Relaxed structures: Sc3Al2N5

Films of Sc3Al2N5 with (100) faces were cut to different thicknesses. Each has the bulk's composition, and bare surfaces. Indices refer to the conventional cell of the ordered crystal (C2/m). On the cubic axes of the simpler crystal in which Al and Sc aren't told apart, (100) is of the type {211}. The in-plane lattice was held at the bulk's, and all atoms relaxed.

The (100) surface of Sc3Al2N5 (C2/m), 4.4 Å film, relaxed in r2SCAN (VASP):
10
Lattice="7.5296 0 0 0 3.0807 0 0 0 16.5221" pbc="T T F"
N 4.056 1.54 6.732
Sc 7.483 1.54 6.662
N 1.102 0 7.282
Al 4.765 0 7.401
Sc 2.518 1.54 8.261
N 6.283 1.54 8.261
Al 0.272 0 9.121
N 3.934 0 9.24
N 0.981 1.54 9.79
Sc 5.084 1.54 9.86

The (100) surface of Sc3Al2N5 (C2/m), 8.8 Å film, relaxed in r2SCAN (VASP):
20
Lattice="7.5296 0 0 0 3.0807 0 0 0 20.9337" pbc="T T F"
N 4.392 1.54 6.66
Sc 7.401 1.54 6.695
N 1.08 0 7.251
Al 4.944 0 7.535
Sc 2.68 1.54 7.886
N 6.423 1.54 8.419
N 3.791 0 9.072
Al 0.031 0 9.23
N 1.157 1.54 9.981
Sc 5.093 1.54 10.149
Sc 2.463 0 10.785
N 6.398 0 10.952
Al 7.524 1.54 11.704
N 3.764 1.54 11.862
N 1.132 0 12.515
Sc 4.875 0 13.048
Al 2.611 1.54 13.398
N 6.476 1.54 13.683
Sc 0.155 0 14.239
N 3.163 0 14.273

The (100) surface of Sc3Al2N5 (C2/m), 13.2 Å film, relaxed in r2SCAN (VASP):
30
Lattice="7.5296 0 0 0 3.0807 0 0 0 25.3453" pbc="T T F"
N 4.373 1.54 6.631
Sc 7.422 1.54 6.691
N 1.096 0 7.249
Al 4.931 0 7.483
Sc 2.671 1.54 7.882
N 6.426 1.54 8.396
N 3.792 0 9.045
Al 0.034 0 9.274
N 1.137 1.54 10.018
Sc 5.067 1.54 10.042
Sc 2.441 0 10.836
N 6.411 0 10.938
Al 0.026 1.54 11.828
N 3.728 1.54 11.814
N 1.272 0 12.673
Sc 5.037 0 12.673
Al 2.518 1.54 13.517
N 6.346 1.54 13.531
N 3.663 0 14.407
Sc 0.103 0 14.51
N 1.408 1.54 15.327
Sc 5.007 1.54 15.304
Al 2.511 0 16.071
N 6.282 0 16.3
N 3.648 1.54 16.949
Sc 7.403 1.54 17.463
Al 5.143 0 17.862
N 1.448 0 18.096
Sc 2.652 1.54 18.655
N 5.701 1.54 18.714

The (100) surface of Sc3Al2N5 (C2/m), 17.6 Å film, relaxed in r2SCAN (VASP):
40
Lattice="7.5296 0 0 0 3.0807 0 0 0 29.7569" pbc="T T F"
N 4.367 1.54 6.625
Sc 7.415 1.54 6.68
N 1.089 0 7.245
Al 4.925 0 7.477
Sc 2.666 1.54 7.88
N 6.422 1.54 8.385
N 3.788 0 9.04
Al 0.032 0 9.256
N 1.136 1.54 10.008
Sc 5.066 1.54 10.039
Sc 2.44 0 10.835
N 6.407 0 10.924
Al 0.018 1.54 11.792
N 3.729 1.54 11.819
N 1.273 0 12.654
Sc 5.015 0 12.681
N 6.351 1.54 13.503
Al 2.529 1.54 13.559
Sc 0.085 0 14.406
N 3.641 0 14.432
N 1.421 1.54 15.325
Sc 4.978 1.54 15.351
Al 2.534 0 16.198
N 6.241 0 16.254
Sc 0.048 1.54 17.076
N 3.789 1.54 17.103
N 1.334 0 17.938
Al 5.045 0 17.965
N 6.185 1.54 18.833
Sc 2.623 1.54 18.922
N 3.927 0 19.749
Sc 7.526 0 19.718
Al 5.03 1.54 20.501
N 1.275 1.54 20.716
N 6.17 0 21.372
Sc 2.397 0 21.877
Al 0.138 1.54 22.28
N 3.974 1.54 22.512
N 0.696 0 23.132
Sc 5.177 0 23.077
